Computed properties of Bi4AsTe4I (C2/m)

The starting structure is that of Bi2Te2Se (R-3m), with Se replaced by equal parts of As and I in one ordered arrangement.

PBE: plane-wave DFT (VASP), gave the structure
SevenNet-0: machine-learned potential, relaxed for itself

Computing times, on virtual CPUs of a shared server
Method | k-points | One run
PBE (VASP) | 6×4×6 | 4.6 min on 2 CPUs
SevenNet-0 | n/a | under 1 s on 1 CPU
One run is the wall time to compute the 10-atom cell from scratch, at fixed geometry with those k-points, plus any analysis of its bands, orbitals and charges, which differs between methods.

Spin-orbit coupling is left out of the properties listed below, though the crystal holds Bi, I and Te. The formation energy's elemental references include the I2 molecule.

{"space_group": "C2/m (No. 12)", "abc_angstrom": [21.24, 4.389, 7.716], "angles": [90, 95.16, 90], "sites": [["As", "2a", 0, 0, 0], ["Te", "4i", 0.3181, 0, 0.1101], ["Te", "4i", 0.1695, 0, 0.3807], ["I", "2d", 0, 0.5, 0.5], ["Bi", "4i", 0.0995, 0, 0.7196], ["Bi", "4i", 0.588, 0, 0.1697]]}

At 0 K, SevenNet-0 finds almost no stiffness against one strain.

Property | PBE | SevenNet-0
Band gap (eV) | 0.15 | n/a
Formation energy (eV/atom) | −0.170 | −0.226
Volume per atom (Å³) | 35.82 | 35.79

The PBE gap is so narrow that the bands may be crossed or inverted.